Trigonal RbGeP from first principles

This crystal was modelled from LiGeP (R3m) by replacing Li by Rb.

The geometry is from r2SCAN (VASP, 520 eV cutoff) under symmetry constraints. Single-point runs followed with the hybrid HSE06 (VASP). Values from PBEsol (VASP) follow a separate relaxation.

Computing times, on virtual CPUs of a shared AMD EPYC server
Method | k-points | One run
r2SCAN (VASP) | 10×10×10 | not given
PBEsol (VASP) | 10×10×10 | not given
OFR2 (VASP) | 10×10×10 | not given
r2SCAN+D3(BJ) (GPAW) | 10×10×10 | 5.5 min on 2 CPUs
M05 (VASP) | 6×6×6 | not given
HSE06 (VASP) | 6×6×6 | not given
One run is the wall time to compute the 3-atom cell from scratch, at fixed geometry with those k-points, plus any analysis of its bands, orbitals and charges, which differs between methods.

The formation energy's elemental references include orthorhombic P. For the thermal conductivity, force constants were fitted to randomly displaced supercells, with k-meshes of their own, for the phonons' Boltzmann equation with three-phonon, four-phonon and isotope scattering. The crystal is perfect, ordered and at its 0 K volume, and conduction and scattering by electrons are left out. With r2SCAN or PBEsol, half of about 90 measured crystals came within a fifth and nine in ten within a factor of 2, not counting the softest and most anharmonic, for which no value is given. Where no program gave Born charges under r2SCAN, PBEsol's were used, which in eleven tests changed a value by up to 4%. A learned potential lacks long-range dipole forces, and is typically 10 to 25% from DFT.

Band gap (eV): r2SCAN gives 0.92, HSE06 gives 1.26, PBEsol gives 0.58
Formation energy (eV/atom): r2SCAN gives −0.323, PBEsol gives −0.261
Volume per atom (Å³): r2SCAN gives 26.93, PBEsol gives 26.28
Mean lattice thermal conductivity at 300 K (W/(m K)): r2SCAN gives 4.21, PBEsol gives 3.92

In r2SCAN the gap is indirect. M05 typically makes a semiconductor's gap 0.8 eV too wide. The hybrid M05 in the program VASP disagrees on the band gap, giving 2.10 eV.

At 0 K, r2SCAN finds no imaginary vibration at the zone centre.

{"space_group": "R3m (No. 160, hexagonal axes)", "abc_angstrom": [3.771, 3.771, 19.683], "angles": [90, 90, 120], "sites": [["Rb", "3a", 0, 0, 0.0056], ["P", "3a", 0, 0, 0.2058], ["Ge", "3a", 0, 0, 0.8151]]}